Relaxed structures: MgZn4S3Se2

In MgZn4S3Se2, every Mg atom was replaced by Be or Cd. Each began in the structure of MgZn4S3Se2, and the atoms and the lattice relaxed within its symmetry.

MgZn4S3Se2 (R3m), relaxed in r2SCAN (our DFT code):
{"group": "R3m", "cell": {"a": 3.926, "c": 48.197}, "sites": [["Mg", "3a", 0, 0, 0.7343], ["S", "3a", 0, 0, 0.0502], ["S", "3a", 0, 0, 0.5158], ["S", "3a", 0, 0, 0.7853], ["Se", "3a", 0, 0, 0.317], ["Se", "3a", 0, 0, 0.9148], ["Zn", "3a", 0, 0, 0.0018], ["Zn", "3a", 0, 0, 0.2662], ["Zn", "3a", 0, 0, 0.4673], ["Zn", "3a", 0, 0, 0.8639]]}

MgZn4S3Se2 (R3m), relaxed in PBEsol+D3(BJ) (VASP):
{"group": "R3m", "cell": {"a": 3.868, "c": 47.538}, "sites": [["Mg", "3a", 0, 0, 0.7345], ["S", "3a", 0, 0, 0.0501], ["S", "3a", 0, 0, 0.5159], ["S", "3a", 0, 0, 0.7855], ["Se", "3a", 0, 0, 0.3169], ["Se", "3a", 0, 0, 0.9147], ["Zn", "3a", 0, 0, 0.0019], ["Zn", "3a", 0, 0, 0.2661], ["Zn", "3a", 0, 0, 0.4673], ["Zn", "3a", 0, 0, 0.8638]]}

MgZn4S3Se2 (R3m), relaxed in vdW-DF2 (VASP):
{"group": "R3m", "cell": {"a": 4.053, "c": 49.731}, "sites": [["Mg", "3a", 0, 0, 0.7341], ["S", "3a", 0, 0, 0.0515], ["S", "3a", 0, 0, 0.5151], ["S", "3a", 0, 0, 0.7841], ["Se", "3a", 0, 0, 0.3177], ["Se", "3a", 0, 0, 0.9147], ["Zn", "3a", 0, 0, 0.003], ["Zn", "3a", 0, 0, 0.2665], ["Zn", "3a", 0, 0, 0.4664], ["Zn", "3a", 0, 0, 0.8635]]}

MgZn4S3Se2 (R3m), relaxed in LDA (CP2K):
{"group": "R3m", "cell": {"a": 3.875, "c": 47.626}, "sites": [["Mg", "3a", 0, 0, 0.7345], ["S", "3a", 0, 0, 0.0497], ["S", "3a", 0, 0, 0.516], ["S", "3a", 0, 0, 0.786], ["Se", "3a", 0, 0, 0.3168], ["Se", "3a", 0, 0, 0.9147], ["Zn", "3a", 0, 0, 0.0015], ["Zn", "3a", 0, 0, 0.2661], ["Zn", "3a", 0, 0, 0.4675], ["Zn", "3a", 0, 0, 0.8639]]}

BeZn4S3Se2 (R3m), relaxed in r2SCAN (our DFT code):
{"group": "R3m", "cell": {"a": 3.818, "c": 47.023}, "sites": [["Be", "3a", 0, 0, 0.7353], ["S", "3a", 0, 0, 0.0558], ["S", "3a", 0, 0, 0.5125], ["S", "3a", 0, 0, 0.7797], ["Se", "3a", 0, 0, 0.3195], ["Se", "3a", 0, 0, 0.9144], ["Zn", "3a", 0, 0, 0.0064], ["Zn", "3a", 0, 0, 0.2678], ["Zn", "3a", 0, 0, 0.463], ["Zn", "3a", 0, 0, 0.8625]]}

BeZn4S3Se2 (R3m), relaxed in PBEsol (our DFT code):
{"group": "R3m", "cell": {"a": 3.794, "c": 46.75}, "sites": [["Be", "3a", 0, 0, 0.2649], ["S", "3a", 0, 0, 0.2204], ["S", "3a", 0, 0, 0.4875], ["S", "3a", 0, 0, 0.944], ["Se", "3a", 0, 0, 0.0857], ["Se", "3a", 0, 0, 0.6805], ["Zn", "3a", 0, 0, 0.1376], ["Zn", "3a", 0, 0, 0.5371], ["Zn", "3a", 0, 0, 0.7322], ["Zn", "3a", 0, 0, 0.9934]]}

BeZn4S3Se2 (R3m), relaxed in PBEsol+D3(BJ) (VASP):
{"group": "R3m", "cell": {"a": 3.757, "c": 46.384}, "sites": [["Be", "3a", 0, 0, 0.265], ["S", "3a", 0, 0, 0.2205], ["S", "3a", 0, 0, 0.4876], ["S", "3a", 0, 0, 0.9439], ["Se", "3a", 0, 0, 0.0858], ["Se", "3a", 0, 0, 0.6805], ["Zn", "3a", 0, 0, 0.1376], ["Zn", "3a", 0, 0, 0.5371], ["Zn", "3a", 0, 0, 0.7321], ["Zn", "3a", 0, 0, 0.9932]]}

BeZn4S3Se2 (R3m), relaxed in vdW-DF2 (VASP):
{"group": "R3m", "cell": {"a": 3.944, "c": 48.581}, "sites": [["Be", "3a", 0, 0, 0.2642], ["S", "3a", 0, 0, 0.2211], ["S", "3a", 0, 0, 0.488], ["S", "3a", 0, 0, 0.9436], ["Se", "3a", 0, 0, 0.0858], ["Se", "3a", 0, 0, 0.6802], ["Zn", "3a", 0, 0, 0.1378], ["Zn", "3a", 0, 0, 0.5375], ["Zn", "3a", 0, 0, 0.7321], ["Zn", "3a", 0, 0, 0.993]]}

CdZn4S3Se2 (R3m), relaxed in r2SCAN (our DFT code):
{"group": "R3m", "cell": {"a": 3.949, "c": 48.76}, "sites": [["Cd", "3a", 0, 0, 0.2648], ["S", "3a", 0, 0, 0.2128], ["S", "3a", 0, 0, 0.4833], ["S", "3a", 0, 0, 0.9523], ["Se", "3a", 0, 0, 0.0852], ["Se", "3a", 0, 0, 0.6841], ["Zn", "3a", 0, 0, 0.1355], ["Zn", "3a", 0, 0, 0.5313], ["Zn", "3a", 0, 0, 0.7343], ["Zn", "3a", 0, 0, 0.9998]]}

CdZn4S3Se2 (R3m), relaxed in PBEsol (our DFT code):
{"group": "R3m", "cell": {"a": 3.924, "c": 48.422}, "sites": [["Cd", "3a", 0, 0, 0.7353], ["S", "3a", 0, 0, 0.0479], ["S", "3a", 0, 0, 0.5166], ["S", "3a", 0, 0, 0.7872], ["Se", "3a", 0, 0, 0.316], ["Se", "3a", 0, 0, 0.9147], ["Zn", "3a", 0, 0, 0.0003], ["Zn", "3a", 0, 0, 0.2657], ["Zn", "3a", 0, 0, 0.4685], ["Zn", "3a", 0, 0, 0.8643]]}

CdZn4S3Se2 (R3m), relaxed in PBEsol+D3(BJ) (VASP):
{"group": "R3m", "cell": {"a": 3.886, "c": 48.045}, "sites": [["Cd", "3a", 0, 0, 0.7355], ["S", "3a", 0, 0, 0.0478], ["S", "3a", 0, 0, 0.5167], ["S", "3a", 0, 0, 0.7874], ["Se", "3a", 0, 0, 0.3159], ["Se", "3a", 0, 0, 0.9146], ["Zn", "3a", 0, 0, 0.0002], ["Zn", "3a", 0, 0, 0.2657], ["Zn", "3a", 0, 0, 0.4686], ["Zn", "3a", 0, 0, 0.8643]]}

CdZn4S3Se2 (R3m), relaxed in vdW-DF2 (VASP):
{"group": "R3m", "cell": {"a": 4.096, "c": 50.528}, "sites": [["Cd", "3a", 0, 0, 0.2649], ["S", "3a", 0, 0, 0.213], ["S", "3a", 0, 0, 0.4836], ["S", "3a", 0, 0, 0.952], ["Se", "3a", 0, 0, 0.0853], ["Se", "3a", 0, 0, 0.6838], ["Zn", "3a", 0, 0, 0.1356], ["Zn", "3a", 0, 0, 0.5315], ["Zn", "3a", 0, 0, 0.7342], ["Zn", "3a", 0, 0, 0.9995]]}

CdZn4S3Se2 (R3m), relaxed in LDA (CP2K):
{"group": "R3m", "cell": {"a": 3.891, "c": 48.114}, "sites": [["Cd", "3a", 0, 0, 0.2646], ["S", "3a", 0, 0, 0.2125], ["S", "3a", 0, 0, 0.4833], ["S", "3a", 0, 0, 0.9524], ["Se", "3a", 0, 0, 0.0853], ["Se", "3a", 0, 0, 0.6841], ["Zn", "3a", 0, 0, 0.1356], ["Zn", "3a", 0, 0, 0.5313], ["Zn", "3a", 0, 0, 0.7343], ["Zn", "3a", 0, 0, 0.9999]]}

CdZn4S3Se2 (R3m), held on the lattice of MgZn4S3Se2, relaxed in r2SCAN (our DFT code):
{"group": "R3m", "cell": {"a": 3.926, "c": 48.197}, "sites": [["Cd", "3a", 0, 0, 0.7353], ["S", "3a", 0, 0, 0.0478], ["S", "3a", 0, 0, 0.5168], ["S", "3a", 0, 0, 0.7874], ["Se", "3a", 0, 0, 0.316], ["Se", "3a", 0, 0, 0.9148], ["Zn", "3a", 0, 0, 0.0001], ["Zn", "3a", 0, 0, 0.2656], ["Zn", "3a", 0, 0, 0.4686], ["Zn", "3a", 0, 0, 0.8644]]}

CdZn4S3Se2 (R3m), held on the lattice of MgZn4S3Se2, relaxed in PBEsol (our DFT code):
{"group": "R3m", "cell": {"a": 3.904, "c": 47.972}, "sites": [["Cd", "3a", 0, 0, 0.2647], ["S", "3a", 0, 0, 0.2127], ["S", "3a", 0, 0, 0.4833], ["S", "3a", 0, 0, 0.952], ["Se", "3a", 0, 0, 0.0853], ["Se", "3a", 0, 0, 0.684], ["Zn", "3a", 0, 0, 0.1358], ["Zn", "3a", 0, 0, 0.5315], ["Zn", "3a", 0, 0, 0.7344], ["Zn", "3a", 0, 0, 0.9997]]}

CdZn4S3Se2 (R3m), held on the lattice of MgZn4S3Se2, relaxed in PBEsol+D3(BJ) (VASP):
{"group": "R3m", "cell": {"a": 3.867, "c": 47.536}, "sites": [["Cd", "3a", 0, 0, 0.2645], ["S", "3a", 0, 0, 0.2125], ["S", "3a", 0, 0, 0.4832], ["S", "3a", 0, 0, 0.9522], ["Se", "3a", 0, 0, 0.0854], ["Se", "3a", 0, 0, 0.6841], ["Zn", "3a", 0, 0, 0.1358], ["Zn", "3a", 0, 0, 0.5315], ["Zn", "3a", 0, 0, 0.7344], ["Zn", "3a", 0, 0, 0.9999]]}

CdZn4S3Se2 (R3m), held on the lattice of MgZn4S3Se2, relaxed in vdW-DF2 (VASP):
{"group": "R3m", "cell": {"a": 4.053, "c": 49.73}, "sites": [["Cd", "3a", 0, 0, 0.2648], ["S", "3a", 0, 0, 0.2128], ["S", "3a", 0, 0, 0.4834], ["S", "3a", 0, 0, 0.952], ["Se", "3a", 0, 0, 0.0853], ["Se", "3a", 0, 0, 0.6838], ["Zn", "3a", 0, 0, 0.1357], ["Zn", "3a", 0, 0, 0.5315], ["Zn", "3a", 0, 0, 0.7343], ["Zn", "3a", 0, 0, 0.9996]]}
